Relaxed structures: ZrTaNb2

The amount of W in ZrTaNb2 was varied, by putting it in place of one Nb atom in cells of 40, 16 and 8 atoms. In each cell the atoms and the lattice relaxed.

ZrTaNb2 (P4/mmm), relaxed in LDA (VASP):
{"group": "P4/mmm", "cell": {"a": 3.294, "c": 6.747}, "sites": [["Nb", "2h", 0.5, 0.5, 0.2676], ["Ta", "1b", 0, 0, 0.5], ["Zr", "1a", 0, 0, 0]]}

ZrTaNb2 (P4/mmm), relaxed in TPSS (VASP):
{"group": "P4/mmm", "cell": {"a": 3.338, "c": 6.866}, "sites": [["Nb", "2h", 0.5, 0.5, 0.2689], ["Ta", "1b", 0, 0, 0.5], ["Zr", "1a", 0, 0, 0]]}

ZrTaNb2 (P4/mmm), relaxed in HSE06 (our DFT code):
{"group": "P4/mmm", "cell": {"a": 3.321, "c": 6.971}, "sites": [["Nb", "2h", 0.5, 0.5, 0.2748], ["Ta", "1b", 0, 0, 0.5], ["Zr", "1a", 0, 0, 0]]}

ZrTaNb2 (P4/mmm), relaxed in optB88-vdW (SIESTA):
{"group": "P4/mmm", "cell": {"a": 3.346, "c": 6.865}, "sites": [["Nb", "2h", 0.5, 0.5, 0.2688], ["Ta", "1b", 0, 0, 0.5], ["Zr", "1a", 0, 0, 0]]}

W substituting for Nb in ZrTaNb2 (P4/mmm), 5% W, relaxed in r2SCAN (our DFT code):
{"group": "I4", "cell": {"a": 10.547, "c": 13.782}, "sites": [["Nb", "2a", 0, 0, 0.4657], ["Nb", "2a", 0, 0, 0.736], ["Nb", "2a", 0, 0, 0.9654], ["Nb", "8c", 0.0976, 0.3, 0.9642], ["Nb", "8c", 0.0999, 0.2985, 0.7367], ["Nb", "8c", 0.1006, 0.3023, 0.2356], ["Nb", "8c", 0.1015, 0.2998, 0.4638], ["Ta", "4b", 0, 0.5, 0.3501], ["Ta", "8c", 0.0978, 0.8038, 0.3466], ["Ta", "8c", 0.1005, 0.8, 0.8511], ["W", "2a", 0, 0, 0.2339], ["Zr", "4b", 0, 0.5, 0.0999], ["Zr", "8c", 0.0987, 0.799, 0.599], ["Zr", "8c", 0.1003, 0.8028, 0.1026]]}

W substituting for Nb in ZrTaNb2 (P4/mmm), 5% W, relaxed in PBEsol (our DFT code):
{"group": "I4", "cell": {"a": 10.452, "c": 13.578}, "sites": [["Nb", "2a", 0, 0, 0.4672], ["Nb", "2a", 0, 0, 0.7344], ["Nb", "2a", 0, 0, 0.9664], ["Nb", "8c", 0.0987, 0.3001, 0.9657], ["Nb", "8c", 0.1, 0.299, 0.7349], ["Nb", "8c", 0.1004, 0.3014, 0.2339], ["Nb", "8c", 0.1013, 0.3001, 0.4656], ["Ta", "4b", 0, 0.5, 0.3499], ["Ta", "8c", 0.0982, 0.8032, 0.3476], ["Ta", "8c", 0.1003, 0.7998, 0.8507], ["W", "2a", 0, 0, 0.2335], ["Zr", "4b", 0, 0.5, 0.0999], ["Zr", "8c", 0.099, 0.7993, 0.5991], ["Zr", "8c", 0.0997, 0.8025, 0.1022]]}

W substituting for Nb in ZrTaNb2 (P4/mmm), 12.5% W, relaxed in r2SCAN (our DFT code):
{"group": "I4mm", "cell": {"a": 6.665, "c": 13.718}, "sites": [["Nb", "2a", 0, 0, 0.1124], ["Nb", "2a", 0, 0, 0.6174], ["Nb", "2a", 0, 0, 0.886], ["Nb", "4b", 0, 0.5, 0.1149], ["Nb", "4b", 0, 0.5, 0.3851], ["Ta", "8c", 0.2462, 0.2462, 0.498], ["W", "2a", 0, 0, 0.3864], ["Zr", "8c", 0.2469, 0.2469, 0.2515]]}

W substituting for Nb in ZrTaNb2 (P4/mmm), 12.5% W, relaxed in PBEsol (our DFT code):
{"group": "I4mm", "cell": {"a": 6.604, "c": 13.525}, "sites": [["Nb", "2a", 0, 0, 0.1149], ["Nb", "2a", 0, 0, 0.6184], ["Nb", "2a", 0, 0, 0.884], ["Nb", "4b", 0, 0.5, 0.1164], ["Nb", "4b", 0, 0.5, 0.3834], ["Ta", "8c", 0.2468, 0.2468, 0.4984], ["W", "2a", 0, 0, 0.3849], ["Zr", "8c", 0.2473, 0.2473, 0.2512]]}

W substituting for Nb in ZrTaNb2 (P4/mmm), 25% W, relaxed in r2SCAN (our DFT code):
8
Lattice="3.3141 3.3141 0 3.3141 -3.3141 0 0 3.3141 -6.8592" pbc="T T T"
Zr 3.314 0 -6.82
Zr 3.314 3.314 -6.82
Nb 1.657 1.657 -5.016
W 4.971 1.657 -4.99
Ta 3.314 0 -3.481
Ta 3.314 3.314 -3.481
Nb 1.657 1.657 -1.846
Nb 4.971 1.657 -1.842

W substituting for Nb in ZrTaNb2 (P4/mmm), 25% W, relaxed in PBEsol (our DFT code):
8
Lattice="3.288 3.288 0 3.288 -3.288 0 0 3.288 -6.7598" pbc="T T T"
Zr 3.288 0 -6.727
Zr 3.288 3.288 -6.727
Nb 1.644 1.644 -4.965
W 4.932 1.644 -4.935
Ta 3.288 0 -3.422
Ta 3.288 3.288 -3.422
Nb 1.644 1.644 -1.8
Nb 4.932 1.644 -1.8

W substituting for Nb in ZrTaNb2 (P4/mmm), 25% W, relaxed in LDA (VASP):
8
Lattice="3.2728 3.2728 0 3.2728 -3.2728 0 0 3.2728 -6.7073" pbc="T T T"
Zr 3.273 0 -6.675
Zr 3.273 3.273 -6.675
Nb 1.636 1.636 -4.934
W 4.909 1.636 -4.898
Ta 3.273 0 -3.396
Ta 3.273 3.273 -3.396
Nb 1.636 1.636 -1.778
Nb 4.909 1.636 -1.783

W substituting for Nb in ZrTaNb2 (P4/mmm), 25% W, relaxed in TPSS (VASP):
8
Lattice="3.3126 3.3126 0 3.3126 -3.3126 0 0 3.3126 -6.82" pbc="T T T"
Zr 3.313 0 -6.782
Zr 3.313 3.313 -6.782
Nb 1.656 1.656 -5.01
W 4.969 1.656 -4.973
Ta 3.313 0 -3.459
Ta 3.313 3.313 -3.459
Nb 1.656 1.656 -1.815
Nb 4.969 1.656 -1.82

W substituting for Nb in ZrTaNb2 (P4/mmm), 25% W, relaxed in HSE06 (our DFT code):
8
Lattice="3.3085 3.3085 0 3.3085 -3.3085 0 0 3.3085 -6.8726" pbc="T T T"
Zr 3.308 0 -6.83
Zr 3.308 3.308 -6.83
Nb 1.654 1.654 -5
W 4.963 1.654 -4.988
Ta 3.308 0 -3.495
Ta 3.308 3.308 -3.495
Nb 1.654 1.654 -1.865
Nb 4.963 1.654 -1.859

W substituting for Nb in ZrTaNb2 (P4/mmm), 25% W, relaxed in optB88-vdW (SIESTA):
8
Lattice="3.3245 3.3245 0 3.3245 -3.3245 0 0 3.3245 -6.825" pbc="T T T"
Zr 3.324 0 -6.793
Zr 3.324 3.324 -6.793
Nb 1.662 1.662 -5.011
W 4.987 1.662 -4.981
Ta 3.324 0 -3.455
Ta 3.324 3.324 -3.455
Nb 1.662 1.662 -1.823
Nb 4.987 1.662 -1.816
